Relaxed structures: GaAlSb2

In GaAlSb2, every Al atom was replaced by B or In. Each began in the structure of GaAlSb2, and the atoms and the lattice relaxed within its symmetry.

GaAlSb2 (P-4m2), relaxed in TPSS (VASP):
{"group": "P-4m2", "cell": {"a": 4.383, "c": 6.176}, "sites": [["Al", "1c", 0.5, 0.5, 0.5], ["Ga", "1a", 0, 0, 0], ["Sb", "2g", 0, 0.5, 0.2491]]}

GaBSb2 (P-4m2), relaxed in PBEsol (VASP):
{"group": "P-4m2", "cell": {"a": 3.975, "c": 5.784}, "sites": [["B", "1c", 0.5, 0.5, 0.5], ["Ga", "1a", 0, 0, 0], ["Sb", "2g", 0, 0.5, 0.2845]]}

GaBSb2 (P-4m2), relaxed in PBE (CP2K):
{"group": "P-4m2", "cell": {"a": 4.04, "c": 5.882}, "sites": [["B", "1c", 0.5, 0.5, 0.5], ["Ga", "1a", 0, 0, 0], ["Sb", "2g", 0, 0.5, 0.2846]]}

GaInSb2 (P-4m2), relaxed in TPSS (VASP):
{"group": "P-4m2", "cell": {"a": 4.514, "c": 6.403}, "sites": [["Ga", "1a", 0, 0, 0], ["In", "1c", 0.5, 0.5, 0.5], ["Sb", "2g", 0, 0.5, 0.2326]]}
